Relaxed structures: ThPdPb

In ThPdPb, one Pd atom in 8 was replaced by Co, Ir or Pt. All runs used one cell of 24 atoms, in which the atoms and the lattice relaxed.

ThPdPb (F-43m), relaxed in r2SCAN+rVV10:
{"group": "F-43m", "cell": {"a": 6.809}, "sites": [["Pb", "4b", 0, 0, 0.5], ["Pd", "4d", 0.25, 0.25, 0.75], ["Th", "4a", 0, 0, 0]]}

Co substituting for Pd in ThPdPb (F-43m), 1 in 8, relaxed in r2SCAN:
{"group": "F-43m", "cell": {"a": 13.62}, "sites": [["Co", "4d", 0.25, 0.25, 0.75], ["Pb", "16e", 0.124, 0.124, 0.376], ["Pb", "16e", 0.127, 0.127, 0.873], ["Pd", "4c", 0.25, 0.25, 0.25], ["Pd", "24f", 0, 0, 0.2486], ["Th", "16e", 0.1252, 0.1252, 0.1252], ["Th", "16e", 0.129, 0.129, 0.629]]}

Co substituting for Pd in ThPdPb (F-43m), 1 in 8, relaxed in PBEsol:
{"group": "F-43m", "cell": {"a": 13.487}, "sites": [["Co", "4d", 0.25, 0.25, 0.75], ["Pb", "16e", 0.124, 0.124, 0.376], ["Pb", "16e", 0.1269, 0.1269, 0.8731], ["Pd", "4c", 0.25, 0.25, 0.25], ["Pd", "24f", 0, 0, 0.2489], ["Th", "16e", 0.1252, 0.1252, 0.1252], ["Th", "16e", 0.1289, 0.1289, 0.6289]]}

Co substituting for Pd in ThPdPb (F-43m), 1 in 8, relaxed in r2SCAN+rVV10:
{"group": "F-43m", "cell": {"a": 13.559}, "sites": [["Co", "4d", 0.25, 0.25, 0.75], ["Pb", "16e", 0.124, 0.124, 0.376], ["Pb", "16e", 0.127, 0.127, 0.873], ["Pd", "4c", 0.25, 0.25, 0.25], ["Pd", "24f", 0, 0, 0.2487], ["Th", "16e", 0.1252, 0.1252, 0.1252], ["Th", "16e", 0.1289, 0.1289, 0.6289]]}

Ir substituting for Pd in ThPdPb (F-43m), 1 in 8, relaxed in r2SCAN:
{"group": "F-43m", "cell": {"a": 13.679}, "sites": [["Ir", "4d", 0.25, 0.25, 0.75], ["Pb", "16e", 0.1246, 0.1246, 0.3754], ["Pb", "16e", 0.1248, 0.1248, 0.8752], ["Pd", "4c", 0.25, 0.25, 0.25], ["Pd", "24f", 0, 0, 0.2485], ["Th", "16e", 0.1255, 0.1255, 0.1255], ["Th", "16e", 0.1269, 0.1269, 0.6269]]}

Ir substituting for Pd in ThPdPb (F-43m), 1 in 8, relaxed in PBEsol:
{"group": "F-43m", "cell": {"a": 13.544}, "sites": [["Ir", "4d", 0.25, 0.25, 0.75], ["Pb", "16e", 0.1247, 0.1247, 0.3753], ["Pb", "16e", 0.1249, 0.1249, 0.8751], ["Pd", "4c", 0.25, 0.25, 0.25], ["Pd", "24f", 0, 0, 0.2488], ["Th", "16e", 0.1252, 0.1252, 0.1252], ["Th", "16e", 0.1267, 0.1267, 0.6267]]}

Ir substituting for Pd in ThPdPb (F-43m), 1 in 8, relaxed in r2SCAN+rVV10:
{"group": "F-43m", "cell": {"a": 13.616}, "sites": [["Ir", "4d", 0.25, 0.25, 0.75], ["Pb", "16e", 0.1246, 0.1246, 0.3754], ["Pb", "16e", 0.1249, 0.1249, 0.8751], ["Pd", "4c", 0.25, 0.25, 0.25], ["Pd", "24f", 0, 0, 0.2486], ["Th", "16e", 0.1254, 0.1254, 0.1254], ["Th", "16e", 0.1267, 0.1267, 0.6267]]}

Pt substituting for Pd in ThPdPb (F-43m), 1 in 8, relaxed in r2SCAN:
{"group": "F-43m", "cell": {"a": 13.685}, "sites": [["Pb", "16e", 0.124, 0.124, 0.876], ["Pb", "16e", 0.1247, 0.1247, 0.3753], ["Pd", "4c", 0.25, 0.25, 0.25], ["Pd", "24f", 0, 0, 0.2494], ["Pt", "4d", 0.25, 0.25, 0.75], ["Th", "16e", 0.1255, 0.1255, 0.6255], ["Th", "16e", 0.1255, 0.1255, 0.1255]]}

Pt substituting for Pd in ThPdPb (F-43m), 1 in 8, relaxed in PBEsol:
{"group": "F-43m", "cell": {"a": 13.558}, "sites": [["Pb", "16e", 0.124, 0.124, 0.876], ["Pb", "16e", 0.1248, 0.1248, 0.3752], ["Pd", "4c", 0.25, 0.25, 0.25], ["Pd", "24f", 0, 0, 0.2496], ["Pt", "4d", 0.25, 0.25, 0.75], ["Th", "16e", 0.1254, 0.1254, 0.6254], ["Th", "16e", 0.1255, 0.1255, 0.1255]]}

Pt substituting for Pd in ThPdPb (F-43m), 1 in 8, relaxed in r2SCAN+rVV10:
{"group": "F-43m", "cell": {"a": 13.624}, "sites": [["Pb", "16e", 0.124, 0.124, 0.876], ["Pb", "16e", 0.1247, 0.1247, 0.3753], ["Pd", "4c", 0.25, 0.25, 0.25], ["Pd", "24f", 0, 0, 0.2494], ["Pt", "4d", 0.25, 0.25, 0.75], ["Th", "16e", 0.1254, 0.1254, 0.6254], ["Th", "16e", 0.1255, 0.1255, 0.1255]]}
